Relaxed structures: Cu2ClBr

In Cu2ClBr, every Cu atom was replaced by Li, Na or Au. Each began in the structure of Cu2ClBr, and the atoms and the lattice relaxed within its symmetry.

Cu2ClBr (Amm2), unstable to distortion according to a learned potential, relaxed in AM05 (SIESTA):
{"group": "Amm2", "cell": {"a": 3.525, "b": 3.528, "c": 11.239}, "sites": [["Br", "2b", 0.5, 0, 0.8442], ["Cl", "2a", 0, 0, 0.1094], ["Cu", "2a", 0, 0, 0.4326], ["Cu", "2b", 0.5, 0, 0.6138]]}

Li2ClBr (Amm2), unstable to distortion according to a learned potential, relaxed in AM05 (SIESTA):
{"group": "Amm2", "cell": {"a": 3.678, "b": 3.512, "c": 12.826}, "sites": [["Br", "2b", 0.5, 0, 0.1531], ["Cl", "2a", 0, 0, 0.9054], ["Li", "2a", 0, 0, 0.5877], ["Li", "2b", 0.5, 0, 0.3537]]}

Na2ClBr (Amm2), unstable to distortion according to a learned potential, relaxed in PBEsol (VASP):
{"group": "Amm2", "cell": {"a": 3.981, "b": 3.738, "c": 13.841}, "sites": [["Br", "2b", 0.5, 0, 0.1516], ["Cl", "2a", 0, 0, 0.9113], ["Na", "2a", 0, 0, 0.5826], ["Na", "2b", 0.5, 0, 0.3546]]}

Na2ClBr (Amm2), unstable to distortion according to a learned potential, relaxed in AM05 (SIESTA):
{"group": "Amm2", "cell": {"a": 4.044, "b": 3.797, "c": 14.138}, "sites": [["Br", "2b", 0.5, 0, 0.1514], ["Cl", "2a", 0, 0, 0.9114], ["Na", "2a", 0, 0, 0.5837], ["Na", "2b", 0.5, 0, 0.3534]]}

Au2ClBr (Amm2), unstable to distortion according to a learned potential, relaxed in AM05 (SIESTA) (doubtful: it relaxed to a cell whose proportions differ from the given one's by over 8%):
{"group": "Amm2", "cell": {"a": 3.662, "b": 4.145, "c": 11.077}, "sites": [["Au", "2a", 0, 0, 0.4031], ["Au", "2b", 0.5, 0, 0.5944], ["Br", "2b", 0.5, 0, 0.8603], ["Cl", "2a", 0, 0, 0.1422]]}
